Hg3STe2 (Cc)

Hg3STe2 was modelled from Hg3SSe2 (Cc) by replacing Se by Te.

Our DFT code relaxed the cell in r2SCAN, with our DFT code's soft PAW datasets, plane waves to 500 eV, Gaussian smearing of 0.02 eV. A copy was also relaxed with PBEsol (our DFT code), the machine-learned potential PET-MAD-S 1.6 and the hybrid HSE06 (our DFT code).

Computing times, on virtual CPUs of a shared AMD EPYC server
Method | k-points | One run
r2SCAN (our DFT code) | 4×4×4 | 2.2 min on 2 CPUs
r2SCAN (VASP) | 4×4×4 | not given
PBEsol (our DFT code) | 4×4×4 | 95 s on 1 CPU
r2SCAN+D3(BJ)-ATM (our DFT code) | 4×4×4 | 83 s on 1 CPU
B3PW91 (VASP) | 2×2×2 | not given
HSE06 (our DFT code) | 2×2×2 | 80 s on 1 CPU
PET-MAD-S 1.6 | n/a | under 1 s on 1 CPU
One run is the wall time to compute the 12-atom cell from scratch, at fixed geometry with those k-points, plus any analysis of its bands, orbitals and charges, which differs between methods. Semilocal runs correct the energies, forces and stresses of B3PW91 (VASP) and HSE06 (our DFT code) for a coarse k-mesh, and a single run's time leaves them out.

The formation energy's elemental references include the S8 molecule.

Monoclinic, Cc (No. 9), with a = 7.776 Å, b = 13.489 Å, c = 7.768 Å, β = 109.3°
S 4a (0.380, 0.4232, 0.133)
Te 4a (0.380, 0.0866, 0.134), 4a (0.381, 0.7458, 0.133)
Hg 4a (0.494, 0.4264, 0.487), 4a (0.498, 0.2669, 0.018), 4a (0.027, 0.4170, 0.021)

At 0 K, r2SCAN finds no imaginary vibration at the zone centre.

Formation energy (eV/atom): r2SCAN gives −0.194, PBEsol gives −0.152, PET-MAD-S 1.6 gives −0.202, HSE06 gives −0.249
Volume per atom (Å³): r2SCAN gives 32.05, PBEsol gives 31.14, PET-MAD-S 1.6 gives 32.09, HSE06 gives 31.96
Bulk modulus (GPa): PBEsol gives 47, PET-MAD-S 1.6 gives 43
Shear modulus (GPa): PBEsol gives 14, PET-MAD-S 1.6 gives 14
Debye temperature from elasticity (K): PBEsol gives 143, PET-MAD-S 1.6 gives 143

It has no band gap in r2SCAN.